Relaxed structures: Ca4Ti4O11

One point defect at a time was put into Ca4Ti4O11: Ti vacancy (5-fold site); Li interstitial. The perfect cell has 38 atoms. Its lattice was held, and the atoms relaxed.

Ca4Ti4O11 (Pm), spin-polarized, relaxed in PBEsol:
{"group": "Pm", "cell": {"a": 5.349, "b": 7.592, "c": 5.445, "beta": 90.22}, "sites": [["Ca", "1a", 0.0018, 0, 0.0048], ["Ca", "1a", 0.5317, 0, 0.5078], ["Ca", "1b", 0.0337, 0.5, 0.0923], ["Ca", "1b", 0.5115, 0.5, 0.5822], ["O", "1a", 0.0947, 0, 0.5716], ["O", "1a", 0.4288, 0, 0.0731], ["O", "1b", 0.9344, 0.5, 0.5241], ["O", "2c", 0.2357, 0.2994, 0.836], ["O", "2c", 0.3078, 0.2947, 0.334], ["O", "2c", 0.728, 0.2168, 0.7657], ["O", "2c", 0.8049, 0.2129, 0.2577], ["Ti", "2c", 0.0245, 0.2534, 0.5463], ["Ti", "2c", 0.5148, 0.2423, 0.0457]]}

A neutral Ti vacancy (5-fold site) in Ca4Ti4O11 (Pm), 38-atom cell, spin-polarized, relaxed in PBEsol:
37
Lattice="-5.3337 0 -5.4394 5.3634 0 -5.4516 5.3485 -7.5921 -0.0061" pbc="T T T"
O 4.332 -5.985 -9.548
O 1.683 -2.27 -9.084
O 5.043 -3.785 -8.18
Ti 5.47 -5.667 -7.989
Ti 0.116 -1.891 -8.003
O 0.528 -0.029 -7.798
Ca 2.683 -7.195 -7.566
Ca 2.766 -3.837 -7.591
O 4.138 -5.718 -6.7
O -1.377 -1.76 -6.676
O 3.973 -1.86 -6.609
O 1.329 -5.41 -6.537
O 6.741 -5.281 -6.337
O 1.393 -2.376 -6.332
Ca 5.142 -7.522 -5.474
Ca 0.102 -7.511 -5.397
O -2.997 -0.087 -5.253
Ti -2.656 -1.794 -5.193
Ti 8.013 -5.877 -5.142
Ti 2.66 -1.703 -5.126
O 7.439 -7.589 -4.999
Ca 0.466 -3.992 -4.971
Ca 5.384 -4.022 -5.049
O 4.321 -1.609 -4.069
O 4.552 -6.039 -3.984
O -1.073 -1.6 -4.001
O 7.133 -5.187 -3.704
O 1.722 -2.38 -3.704
O 1.655 -5.353 -3.537
Ca 2.828 -7.23 -3.013
O 4.993 -3.768 -2.655
Ti 0.007 -1.932 -2.456
Ti 5.381 -5.595 -2.415
Ca 2.694 -3.815 -2.266
O 0.459 -0.104 -2.251
O 3.892 -5.867 -1.245
O 1.328 -2.449 -0.9

A neutral Li interstitial in Ca4Ti4O11 (Pm), 38-atom cell, spin-polarized, relaxed in PBEsol:
39
Lattice="-5.3337 0 -5.4394 5.3634 0 -5.4516 5.3485 -7.5921 -0.0061" pbc="T T T"
O 4.395 -5.992 -9.596
Li 3.554 -4.388 -9.292
O 1.769 -2.232 -9.053
Ca 2.906 -7.504 -8.151
O 4.887 -3.79 -8.185
Ti 5.528 -5.662 -8.017
Ti 0.205 -1.884 -7.925
O 5.903 -7.56 -7.85
Ca 2.645 -3.652 -7.377
O 3.954 -5.91 -6.765
O -1.415 -1.618 -6.785
O 3.943 -1.637 -6.728
O 6.633 -5.284 -6.405
O 1.302 -5.377 -6.345
O 1.281 -2.135 -6.326
Ca 0.134 -7.573 -5.487
Ti 8.122 -5.845 -5.456
Ca 0.04 -0.019 -5.485
Ti 2.874 -5.733 -5.194
Ti -2.52 -1.85 -5.244
O 2.384 -7.586 -5.079
Ti 2.857 -1.802 -5.131
O 7.628 -7.587 -5.012
Ca 0.39 -3.745 -5.005
Ca 5.653 -3.783 -4.921
O 4.44 -5.906 -4.117
O -0.968 -1.585 -4.091
O 4.392 -1.608 -4.075
O 1.722 -5.342 -3.635
O 7.181 -5.277 -3.606
O 1.708 -2.251 -3.609
Ca -2.457 -0.083 -2.763
O 5.125 -3.784 -2.563
Ti 5.617 -5.666 -2.538
Ti 0.164 -1.924 -2.497
O 0.559 0 -2.399
Ca 2.851 -3.771 -2.311
O 3.91 -6.027 -1.414
O 1.278 -2.266 -0.915
